Relaxed structures: MgB4

Films of MgB4 with (001) faces were cut to different thicknesses. Each has the bulk's composition, and bare surfaces. The in-plane lattice was held at the bulk's, and all atoms relaxed.

The (001) surface of MgB4 (Pnma), 3.7 Å film, relaxed in r2SCAN:
10
Lattice="5.4819 0 0 0 4.3796 0 0 0 15.2869" pbc="T T F"
Mg 2.515 3.285 6.499
B 3.912 1.095 6.62
B 0.162 1.095 6.752
B 4.723 2.45 7.128
B 4.723 4.12 7.128
B 0.759 0.26 8.159
B 0.759 1.93 8.159
B 5.32 3.285 8.534
B 1.57 3.285 8.667
Mg 2.967 1.095 8.788

The (001) surface of MgB4 (Pnma), 3.7 Å film, relaxed in PBEsol:
10
Lattice="5.4365 0 0 0 4.3803 0 0 0 15.2869" pbc="T T F"
Mg 2.455 3.285 6.514
B 3.891 1.095 6.595
B 0.186 1.095 6.741
B 4.691 2.453 7.104
B 4.691 4.118 7.104
B 0.745 0.263 8.183
B 0.745 1.928 8.183
B 5.251 3.285 8.546
B 1.545 3.285 8.692
Mg 2.982 1.095 8.773

The (001) surface of MgB4 (Pnma), 7.4 Å film, relaxed in r2SCAN:
20
Lattice="5.4819 0 0 0 4.3796 0 0 0 18.9951" pbc="T T F"
Mg 2.576 3.285 6.518
B 3.924 1.095 6.575
B 0.094 1.095 6.806
B 4.74 2.472 7.16
B 4.74 4.097 7.16
B 0.753 0.249 8.142
B 0.753 1.941 8.142
Mg 2.955 1.095 8.651
B 1.597 3.285 8.744
B 5.277 3.285 8.797
B 2.536 3.285 10.198
Mg 0.214 1.095 10.344
B 4.338 3.285 10.252
B 3.494 0.249 10.853
B 3.494 1.941 10.853
B 1.999 2.472 11.835
B 1.999 4.097 11.835
B 2.835 1.095 12.189
B 1.183 1.095 12.42
Mg 5.317 3.285 12.477

The (001) surface of MgB4 (Pnma), 7.4 Å film, relaxed in PBEsol:
20
Lattice="5.4365 0 0 0 4.3803 0 0 0 18.9951" pbc="T T F"
Mg 2.516 3.285 6.523
B 3.898 1.095 6.564
B 0.128 1.095 6.774
B 4.703 2.469 7.146
B 4.703 4.101 7.146
B 0.745 0.249 8.135
B 0.745 1.941 8.135
Mg 2.958 1.095 8.655
B 1.576 3.285 8.758
B 5.211 3.285 8.772
B 2.492 3.285 10.223
B 4.294 3.285 10.237
Mg 0.239 1.095 10.34
B 3.463 0.249 10.86
B 3.463 1.941 10.86
B 1.985 2.469 11.849
B 1.985 4.101 11.849
B 2.846 1.095 12.221
B 1.18 1.095 12.431
Mg 5.234 3.285 12.472

The (001) surface of MgB4 (Pnma), 11.1 Å film, relaxed in r2SCAN:
30
Lattice="5.4819 0 0 0 4.3796 0 0 0 22.7033" pbc="T T F"
Mg 2.539 3.285 6.528
B 3.887 1.095 6.585
B 0.062 1.095 6.804
B 4.709 2.473 7.162
B 4.709 4.097 7.162
B 0.726 0.247 8.141
B 0.726 1.943 8.141
Mg 2.931 1.095 8.671
B 1.552 3.285 8.765
B 5.238 3.285 8.795
B 4.281 3.285 10.241
Mg 0.215 1.095 10.335
B 2.462 3.285 10.252
B 3.462 0.255 10.886
B 3.462 1.935 10.886
B 2.02 2.445 11.818
B 2.02 4.124 11.818
Mg 5.266 3.285 12.369
B 1.201 1.095 12.462
B 3.02 1.095 12.451
B 0.244 1.095 13.908
B 3.93 1.095 13.938
Mg 2.551 3.285 14.033
B 4.756 2.437 14.562
B 4.756 4.133 14.562
B 0.773 0.283 15.541
B 0.773 1.907 15.541
B 5.42 3.285 15.899
B 1.595 3.285 16.119
Mg 2.943 1.095 16.175

The (001) surface of MgB4 (Pnma), 11.1 Å film, relaxed in PBEsol:
30
Lattice="5.4365 0 0 0 4.3803 0 0 0 22.7033" pbc="T T F"
Mg 2.481 3.285 6.524
B 3.869 1.095 6.569
B 0.107 1.095 6.766
B 4.679 2.469 7.144
B 4.679 4.102 7.144
B 0.723 0.247 8.131
B 0.723 1.943 8.131
Mg 2.94 1.095 8.666
B 1.539 3.285 8.77
B 5.179 3.285 8.765
B 4.24 3.285 10.221
Mg 0.247 1.095 10.333
B 2.431 3.285 10.26
B 3.437 0.253 10.885
B 3.437 1.937 10.885
B 2 2.444 11.818
B 2 4.127 11.818
B 3.005 1.095 12.443
Mg 5.19 3.285 12.37
B 1.196 1.095 12.482
B 0.258 1.095 13.938
B 3.897 1.095 13.934
Mg 2.496 3.285 14.037
B 4.713 2.437 14.572
B 4.713 4.133 14.572
B 0.757 0.279 15.559
B 0.757 1.912 15.559
B 5.329 3.285 15.937
B 1.568 3.285 16.134
Mg 2.955 1.095 16.18

The (001) surface of MgB4 (Pnma), 14.8 Å film, relaxed in r2SCAN:
40
Lattice="5.4819 0 0 0 4.3796 0 0 0 26.4115" pbc="T T F"
Mg 2.555 3.285 6.531
B 3.905 1.095 6.589
B 0.081 1.095 6.807
B 4.726 2.472 7.167
B 4.726 4.097 7.167
B 0.742 0.247 8.146
B 0.742 1.942 8.146
Mg 2.95 1.095 8.673
B 1.568 3.285 8.77
B 5.254 3.285 8.8
B 4.297 3.285 10.246
Mg 0.237 1.095 10.343
B 2.479 3.285 10.257
B 3.479 0.255 10.888
B 3.479 1.935 10.888
B 2.03 2.444 11.819
B 2.03 4.126 11.819
Mg 5.27 3.285 12.387
B 1.229 1.095 12.484
B 3.043 1.095 12.45
B 3.97 1.095 13.928
B 0.302 1.095 13.961
Mg 2.529 3.285 14.024
B 4.771 2.444 14.593
B 4.771 4.126 14.593
B 0.738 0.255 15.523
B 0.738 1.935 15.523
Mg 2.978 1.095 16.069
B 1.556 3.285 16.165
B 5.219 3.285 16.155
B 2.513 3.285 17.612
B 4.309 3.285 17.641
Mg 0.209 1.095 17.739
B 3.483 0.247 18.265
B 3.483 1.942 18.265
B 1.985 2.472 19.245
B 1.985 4.097 19.245
B 2.822 1.095 19.605
B 1.164 1.095 19.823
Mg 5.296 3.285 19.88

The (001) surface of MgB4 (Pnma), 14.8 Å film, relaxed in PBEsol:
40
Lattice="5.4365 0 0 0 4.3803 0 0 0 26.4115" pbc="T T F"
Mg 2.494 3.285 6.523
B 3.884 1.095 6.568
B 0.123 1.095 6.765
B 4.693 2.469 7.143
B 4.693 4.102 7.143
B 0.736 0.247 8.132
B 0.736 1.943 8.132
Mg 2.956 1.095 8.664
B 1.551 3.285 8.77
B 5.191 3.285 8.765
B 4.252 3.285 10.22
Mg 0.264 1.095 10.336
B 2.444 3.285 10.26
B 3.449 0.254 10.882
B 3.449 1.936 10.882
B 2.009 2.443 11.817
B 2.009 4.127 11.817
B 3.025 1.095 12.438
Mg 5.19 3.285 12.38
B 1.218 1.095 12.494
B 3.936 1.095 13.917
B 0.306 1.095 13.974
Mg 2.471 3.285 14.032
B 4.727 2.443 14.594
B 4.727 4.127 14.594
B 0.73 0.254 15.529
B 0.73 1.936 15.529
Mg 2.983 1.095 16.075
B 1.534 3.285 16.191
B 5.162 3.285 16.151
B 2.472 3.285 17.647
B 4.27 3.285 17.641
Mg 0.238 1.095 17.747
B 3.454 0.247 18.28
B 3.454 1.943 18.28
B 1.975 2.469 19.269
B 1.975 4.102 19.269
B 2.841 1.095 19.646
B 1.166 1.095 19.844
Mg 5.212 3.285 19.889
